Relaxed structures: NbWO4

Biaxial strain was applied to NbWO4 in the (001) plane. Positive strain is tensile. Indices refer to the conventional cell of the ordered crystal (Cmmm). On the tetragonal axes of the simpler crystal in which Nb and W aren't told apart, (001) is of the type {001}. The atoms and the rest of the lattice relaxed, so that the only stress is the imposed one.

NbWO4 (Cmmm), -0.8% biaxial strain in the (001) plane, relaxed in PBE (VASP):
{"group": "Cmmm", "cell": {"a": 6.978, "b": 7.044, "c": 2.818}, "sites": [["Nb", "2c", 0, 0.5, 0.5], ["O", "4g", 0.2188, 0.5, 0], ["O", "4j", 0, 0.2114, 0.5], ["W", "2a", 0, 0, 0]]}

NbWO4 (Cmmm), +0.8% biaxial strain in the (001) plane, relaxed in PBE (VASP):
{"group": "Cmmm", "cell": {"a": 7.091, "b": 7.158, "c": 2.782}, "sites": [["Nb", "2c", 0, 0.5, 0.5], ["O", "4g", 0.2203, 0.5, 0], ["O", "4j", 0, 0.2122, 0.5], ["W", "2a", 0, 0, 0]]}

NbWO4 (Cmmm), +1.6% biaxial strain in the (001) plane, relaxed in PBE (VASP):
{"group": "Cmmm", "cell": {"a": 7.147, "b": 7.215, "c": 2.767}, "sites": [["Nb", "2c", 0, 0.5, 0.5], ["O", "4g", 0.2208, 0.5, 0], ["O", "4j", 0, 0.2123, 0.5], ["W", "2a", 0, 0, 0]]}

NbWO4 (Cmmm), +1.6% biaxial strain in the (001) plane, other dimensions held, relaxed in PBE (VASP):
{"group": "Cmmm", "cell": {"a": 7.147, "b": 7.215, "c": 2.799}, "sites": [["Nb", "2c", 0, 0.5, 0.5], ["O", "4g", 0.2202, 0.5, 0], ["O", "4j", 0, 0.2113, 0.5], ["W", "2a", 0, 0, 0]]}
